Relaxed structures: YNiAl

In YNiAl, every Y atom was replaced by Zr, La, Ho or Hf. Each began in the structure of YNiAl, and the atoms and the lattice relaxed within its symmetry.

YNiAl (P-62m), relaxed in LAK (VASP):
{"group": "P-62m", "cell": {"a": 7.005, "c": 3.961}, "sites": [["Al", "3g", 0, 0.2318, 0.5], ["Ni", "1a", 0, 0, 0], ["Ni", "2d", "1/3", "2/3", 0.5], ["Y", "3f", 0, 0.5838, 0]]}

LaNiAl (P-62m), relaxed in PBE (VASP):
{"group": "P-62m", "cell": {"a": 7.134, "c": 4.141}, "sites": [["Al", "3g", 0, 0.2242, 0.5], ["La", "3f", 0, 0.5789, 0], ["Ni", "1a", 0, 0, 0], ["Ni", "2d", "1/3", "2/3", 0.5]]}

HfNiAl (P-62m), relaxed in PBE (VASP):
{"group": "P-62m", "cell": {"a": 6.883, "c": 3.446}, "sites": [["Al", "3g", 0, 0.2511, 0.5], ["Hf", "3f", 0, 0.5919, 0], ["Ni", "1a", 0, 0, 0], ["Ni", "2d", "1/3", "2/3", 0.5]]}

HfNiAl (P-62m), relaxed in LAK (VASP):
{"group": "P-62m", "cell": {"a": 6.905, "c": 3.455}, "sites": [["Al", "3g", 0, 0.2499, 0.5], ["Hf", "3f", 0, 0.591, 0], ["Ni", "1a", 0, 0, 0], ["Ni", "2d", "1/3", "2/3", 0.5]]}

ZrNiAl (P-62m), held on the lattice of YNiAl, relaxed in PBE (VASP):
{"group": "P-62m", "cell": {"a": 6.962, "c": 3.919}, "sites": [["Al", "3g", 0, 0.2465, 0.5], ["Ni", "1a", 0, 0, 0], ["Ni", "2d", "1/3", "2/3", 0.5], ["Zr", "3f", 0, 0.5884, 0]]}
